In2H2Cl3F (Fmmm)

This crystal was modelled from ScHF2 (Amm2; itself made from ScF3 by substitution) by replacing Sc by In, then replacing 75% of the F by Cl in an ordered pattern.

Method
PBE: plane-wave DFT (GPAW), gave the structure
PET-MAD-S 1.6: machine-learned potential, relaxed for itself

Computing times, on virtual CPUs of a shared server
Method | k-points | One run
PBE (GPAW) | 6×6×6 | 2.9 min on 2 CPUs
PET-MAD-S 1.6 | n/a | under 1 s on 1 CPU
One run is the wall time to compute the 8-atom cell from scratch, at fixed geometry with those k-points, plus any analysis of its bands, orbitals and charges, which differs between methods.

A machine-learned potential finds that this structure, once disturbed, distorts and gains at least 35 meV per atom.

Structure
The crystal is orthorhombic (Fmmm). Its primitive cell in POSCAR format:
In2H2Cl3F
1.0
3.743 -3.3339 -3.3339
3.743 3.6252 -3.6252
3.743 3.3339 3.3339
H Cl F In
2 3 1 2
Direct
0.75 0 0.75
0.25 0 0.25
0.25 0.5 0.25
0.75 0.5 0.75
0.25 0 0.75
0.75 0 0.25
0.9793 0 0.0207
0.5207 0 0.4793

In has 3 Cl at 2.55 to 2.57, 1 F at 2.16 and 2 H at 1.88 Å.

Properties
Method | Formation energy (eV/atom) | Volume per atom (Å³) | Bulk modulus (GPa)
PBE | −0.787 | 22.62 | n/a
PET-MAD-S 1.6 | −0.953 | 21.88 | 53

It has no band gap in PBE.

Stability
At 0 K, local-orbital PBEsol in the program SIESTA finds it unstable, with imaginary vibration at the zone centre (down to 188i cm⁻¹).